Relaxed structures: CdZnO2

Superlattices of CdZnO2 and MgZnO2 were built with (001) interfaces. Each has n planes of Cd and then n of Mg, and n was varied. Indices refer to the conventional cell of the ordered crystal (Pmc21). Each stands free: its atoms and lattice relaxed, so the two kinds of layer share one in-plane lattice. The two pure crystals are given unstrained, in the same structure.

MgCdZn2O4 (Pm), 1 + 1 superlattice, relaxed in PBEsol (VASP):
{"group": "Pm", "cell": {"a": 5.349, "b": 3.317, "c": 5.805, "beta": 90.26}, "sites": [["Cd", "1a", 0.5017, 0, 0.3366], ["Mg", "1a", 0.9997, 0, 0.6767], ["O", "1a", 0.3704, 0, 0.6899], ["O", "1a", 0.9147, 0, 0.3387], ["O", "1b", 0.3609, 0.5, 0.1376], ["O", "1b", 0.875, 0.5, 0.8312], ["Zn", "1b", 0.5036, 0.5, 0.8307], ["Zn", "1b", 0.9953, 0.5, 0.1586]]}

MgCdZn2O4 (Pm), 2 + 2 superlattice, relaxed in PBEsol (VASP):
{"group": "Pm", "cell": {"a": 5.77, "b": 3.33, "c": 10.715, "beta": 90.39}, "sites": [["Cd", "1a", 0.317, 0, 0.9939], ["Cd", "1a", 0.6673, 0, 0.2456], ["Mg", "1a", 0.3326, 0, 0.506], ["Mg", "1a", 0.6768, 0, 0.749], ["O", "1a", 0.3164, 0, 0.3199], ["O", "1a", 0.3379, 0, 0.7892], ["O", "1a", 0.6661, 0, 0.5637], ["O", "1a", 0.6848, 0, 0.0401], ["O", "1b", 0.1369, 0.5, 0.0782], ["O", "1b", 0.1697, 0.5, 0.5576], ["O", "1b", 0.8416, 0.5, 0.8035], ["O", "1b", 0.85, 0.5, 0.328], ["Zn", "1b", 0.1639, 0.5, 0.2634], ["Zn", "1b", 0.1665, 0.5, 0.7409], ["Zn", "1b", 0.8337, 0.5, 0.5102], ["Zn", "1b", 0.8388, 0.5, 0.9896]]}
